Relaxed structures: In7Bi

The amount of Pb in In7Bi was varied, by putting it in place of one In atom (site 3 of 3) in cells of 24, 16 and 8 atoms. In each cell the atoms and the lattice relaxed.

Pb substituting for In (site 3 of 3) in In7Bi (P-6m2), 4.76% Pb, relaxed in PBEsol (VASP) (doubtful: differences from other cells or methods may come from unequal k-meshes, smearings or other settings):
{"group": "R32", "cell": {"a": 11.729, "c": 16.177}, "sites": [["Bi", "9e", 0, 0.3327, 0.5], ["In", "6c", 0, 0, 0.3334], ["In", "9d", 0, 0.5009, 0], ["In", "9e", 0, 0.8355, 0.5], ["In", "18f", 0.0003, 0.8341, 0.8318], ["In", "18f", 0.0021, 0.5046, 0.3327], ["Pb", "3a", 0, 0, 0]]}

Pb substituting for In (site 3 of 3) in In7Bi (P-6m2), 7.14% Pb, relaxed in PBEsol (VASP) (doubtful: differences from other cells or methods may come from unequal k-meshes, smearings or other settings):
{"group": "P-6m2", "cell": {"a": 6.777, "c": 10.764}, "sites": [["Bi", "2g", 0, 0, 0.2488], ["In", "1f", "2/3", "1/3", 0.5], ["In", "3j", 0.1713, 0.3425, 0], ["In", "3k", 0.1689, 0.3379, 0.5], ["In", "6n", 0.5005, 0.001, 0.2519], ["Pb", "1e", "2/3", "1/3", 0]]}

Pb substituting for In (site 3 of 3) in In7Bi (P-6m2), 14.3% Pb, relaxed in PBEsol (VASP):
{"group": "P-6m2", "cell": {"a": 6.714, "c": 5.544}, "sites": [["Bi", "1f", "2/3", "1/3", 0.5], ["In", "3j", 0.0005, 0.5003, 0], ["In", "3k", 0.1683, 0.3365, 0.5], ["Pb", "1a", 0, 0, 0]]}
